Relaxed structures: In5AlP4As2

In In5AlP4As2, one As atom in 8 (next to 4 In) was replaced by Si, Sn or Te. All runs used one cell of 48 atoms, in which the atoms and the lattice relaxed.

In5AlP4As2 (P3m1), relaxed in PBEsol (VASP):
{"group": "P3m1", "cell": {"a": 4.149, "c": 20.449}, "sites": [["Al", "1a", 0, 0, 0.829], ["As", "1c", "2/3", "1/3", 0.2093], ["As", "1c", "2/3", "1/3", 0.8659], ["In", "1a", 0, 0, 0.1616], ["In", "1a", 0, 0, 0.5043], ["In", "1c", "2/3", "1/3", 0.3379], ["In", "1c", "2/3", "1/3", 0.6708], ["In", "1c", "2/3", "1/3", 0.9952], ["P", "1a", 0, 0, 0.0372], ["P", "1a", 0, 0, 0.3796], ["P", "1a", 0, 0, 0.7129], ["P", "1c", "2/3", "1/3", 0.5462]]}

Si substituting for As (next to 4 In) in In5AlP4As2 (P3m1), 1 in 8, spin-polarized, relaxed in r2SCAN (VASP):
{"group": "P3m1", "cell": {"a": 8.304, "c": 20.604}, "sites": [["Al", "1c", "2/3", "1/3", 0.1715], ["Al", "3d", 0.1666, 0.3333, 0.1713], ["As", "1a", 0, 0, 0.1344], ["As", "3d", 0.0033, 0.5017, 0.7905], ["As", "3d", 0.5002, 0.0003, 0.1344], ["In", "1a", 0, 0, 0.0057], ["In", "1a", 0, 0, 0.3291], ["In", "1a", 0, 0, 0.6645], ["In", "1c", "2/3", "1/3", 0.4959], ["In", "1c", "2/3", "1/3", 0.8373], ["In", "3d", 0.0017, 0.5008, 0.6616], ["In", "3d", 0.1626, 0.3251, 0.8398], ["In", "3d", 0.1668, 0.3337, 0.4953], ["In", "3d", 0.5001, 0.0001, 0.3291], ["In", "3d", 0.5005, 0.0011, 0.0057], ["P", "1a", 0, 0, 0.4532], ["P", "1c", "2/3", "1/3", 0.2865], ["P", "1c", "2/3", "1/3", 0.6205], ["P", "1c", "2/3", "1/3", 0.9619], ["P", "3d", 0.166, 0.3321, 0.6193], ["P", "3d", 0.1667, 0.3334, 0.2864], ["P", "3d", 0.1672, 0.3344, 0.9635], ["P", "3d", 0.5002, 0.0004, 0.4532], ["Si", "1a", 0, 0, 0.789]]}

Si substituting for As (next to 4 In) in In5AlP4As2 (P3m1), 1 in 8, spin-polarized, relaxed in PBEsol (VASP):
{"group": "P3m1", "cell": {"a": 8.275, "c": 20.523}, "sites": [["Al", "1c", "2/3", "1/3", 0.1715], ["Al", "3d", 0.1667, 0.3333, 0.1713], ["As", "1a", 0, 0, 0.1343], ["As", "3d", 0.004, 0.502, 0.7905], ["As", "3d", 0.5002, 0.0004, 0.1342], ["In", "1a", 0, 0, 0.0056], ["In", "1a", 0, 0, 0.3293], ["In", "1a", 0, 0, 0.6641], ["In", "1c", "2/3", "1/3", 0.496], ["In", "1c", "2/3", "1/3", 0.8371], ["In", "3d", 0.0017, 0.5008, 0.6615], ["In", "3d", 0.1622, 0.3243, 0.8399], ["In", "3d", 0.1669, 0.3338, 0.4953], ["In", "3d", 0.5001, 0.0001, 0.3293], ["In", "3d", 0.5006, 0.0012, 0.0055], ["P", "1a", 0, 0, 0.4534], ["P", "1c", "2/3", "1/3", 0.2869], ["P", "1c", "2/3", "1/3", 0.6205], ["P", "1c", "2/3", "1/3", 0.9616], ["P", "3d", 0.166, 0.332, 0.6193], ["P", "3d", 0.1667, 0.3334, 0.2868], ["P", "3d", 0.1672, 0.3343, 0.9634], ["P", "3d", 0.5002, 0.0005, 0.4533], ["Si", "1a", 0, 0, 0.7886]]}

Sn substituting for As (next to 4 In) in In5AlP4As2 (P3m1), 1 in 8, spin-polarized, relaxed in r2SCAN (VASP):
{"group": "P3m1", "cell": {"a": 8.328, "c": 20.703}, "sites": [["Al", "1c", "2/3", "1/3", 0.1724], ["Al", "3d", 0.1662, 0.3325, 0.1719], ["As", "1a", 0, 0, 0.1343], ["As", "3d", 0.0019, 0.5009, 0.7906], ["As", "3d", 0.5003, 0.0006, 0.1358], ["In", "1a", 0, 0, 0.0055], ["In", "1a", 0, 0, 0.3295], ["In", "1a", 0, 0, 0.6542], ["In", "1c", "2/3", "1/3", 0.4958], ["In", "1c", "2/3", "1/3", 0.8381], ["In", "3d", 0.0019, 0.5009, 0.6613], ["In", "3d", 0.1681, 0.3362, 0.4934], ["In", "3d", 0.1702, 0.3404, 0.8433], ["In", "3d", 0.5002, 0.0004, 0.3284], ["In", "3d", 0.5012, 0.0024, 0.0079], ["P", "1a", 0, 0, 0.4532], ["P", "1c", "2/3", "1/3", 0.2865], ["P", "1c", "2/3", "1/3", 0.6204], ["P", "1c", "2/3", "1/3", 0.9628], ["P", "3d", 0.1664, 0.3328, 0.2865], ["P", "3d", 0.1684, 0.3368, 0.9661], ["P", "3d", 0.1684, 0.3369, 0.6167], ["P", "3d", 0.5009, 0.0018, 0.4519], ["Sn", "1a", 0, 0, 0.7859]]}

Sn substituting for As (next to 4 In) in In5AlP4As2 (P3m1), 1 in 8, spin-polarized, relaxed in PBEsol (VASP):
{"group": "P3m1", "cell": {"a": 8.297, "c": 20.633}, "sites": [["Al", "1c", "2/3", "1/3", 0.1724], ["Al", "3d", 0.1661, 0.3323, 0.1719], ["As", "1a", 0, 0, 0.134], ["As", "3d", 0.0019, 0.5009, 0.7903], ["As", "3d", 0.5003, 0.0006, 0.1358], ["In", "1a", 0, 0, 0.0052], ["In", "1a", 0, 0, 0.3298], ["In", "1a", 0, 0, 0.6535], ["In", "1c", "2/3", "1/3", 0.4958], ["In", "1c", "2/3", "1/3", 0.8383], ["In", "3d", 0.0017, 0.5008, 0.6611], ["In", "3d", 0.1682, 0.3363, 0.4933], ["In", "3d", 0.1702, 0.3404, 0.8436], ["In", "3d", 0.5002, 0.0003, 0.3285], ["In", "3d", 0.5013, 0.0027, 0.0079], ["P", "1a", 0, 0, 0.4535], ["P", "1c", "2/3", "1/3", 0.2869], ["P", "1c", "2/3", "1/3", 0.6203], ["P", "1c", "2/3", "1/3", 0.9628], ["P", "3d", 0.1663, 0.3327, 0.2869], ["P", "3d", 0.1685, 0.337, 0.9662], ["P", "3d", 0.1685, 0.3371, 0.6166], ["P", "3d", 0.501, 0.0019, 0.4519], ["Sn", "1a", 0, 0, 0.7853]]}

Te substituting for As (next to 4 In) in In5AlP4As2 (P3m1), 1 in 8, relaxed in r2SCAN (VASP):
{"group": "P3m1", "cell": {"a": 8.379, "c": 20.604}, "sites": [["Al", "1c", "2/3", "1/3", 0.1718], ["Al", "3d", 0.1663, 0.3325, 0.172], ["As", "1a", 0, 0, 0.1352], ["As", "3d", 0.0001, 0.5, 0.1362], ["As", "3d", 0.5025, 0.0051, 0.7899], ["In", "1a", 0, 0, 0.0061], ["In", "1a", 0, 0, 0.3292], ["In", "1a", 0, 0, 0.6465], ["In", "1c", "2/3", "1/3", 0.4939], ["In", "1c", "2/3", "1/3", 0.8421], ["In", "3d", 0.168, 0.3359, 0.4928], ["In", "3d", 0.1792, 0.3583, 0.843], ["In", "3d", 0.5001, 0.0002, 0.3279], ["In", "3d", 0.5003, 0.0006, 0.0079], ["In", "3d", 0.5007, 0.0014, 0.6604], ["P", "1a", 0, 0, 0.4543], ["P", "1c", "2/3", "1/3", 0.2868], ["P", "1c", "2/3", "1/3", 0.6195], ["P", "1c", "2/3", "1/3", 0.9657], ["P", "3d", 0.1663, 0.3326, 0.2871], ["P", "3d", 0.1675, 0.335, 0.9656], ["P", "3d", 0.1697, 0.3393, 0.6183], ["P", "3d", 0.5005, 0.0011, 0.4526], ["Te", "1a", 0, 0, 0.7881]]}

Te substituting for As (next to 4 In) in In5AlP4As2 (P3m1), 1 in 8, relaxed in PBEsol (VASP):
{"group": "P3m1", "cell": {"a": 8.353, "c": 20.502}, "sites": [["Al", "1c", "2/3", "1/3", 0.1716], ["Al", "3d", 0.1662, 0.3325, 0.1718], ["As", "1a", 0, 0, 0.1349], ["As", "3d", 0.0002, 0.5001, 0.1362], ["As", "3d", 0.5029, 0.0058, 0.7897], ["In", "1a", 0, 0, 0.0056], ["In", "1a", 0, 0, 0.3295], ["In", "1a", 0, 0, 0.6465], ["In", "1c", "2/3", "1/3", 0.4938], ["In", "1c", "2/3", "1/3", 0.8426], ["In", "3d", 0.1679, 0.3359, 0.4928], ["In", "3d", 0.1791, 0.3583, 0.8428], ["In", "3d", 0.5, 0.0001, 0.3281], ["In", "3d", 0.5002, 0.0004, 0.0077], ["In", "3d", 0.5008, 0.0016, 0.6601], ["P", "1a", 0, 0, 0.4547], ["P", "1c", "2/3", "1/3", 0.2872], ["P", "1c", "2/3", "1/3", 0.6193], ["P", "1c", "2/3", "1/3", 0.9661], ["P", "3d", 0.1662, 0.3325, 0.2876], ["P", "3d", 0.1675, 0.335, 0.9656], ["P", "3d", 0.1697, 0.3395, 0.6184], ["P", "3d", 0.5005, 0.0011, 0.4528], ["Te", "1a", 0, 0, 0.7879]]}
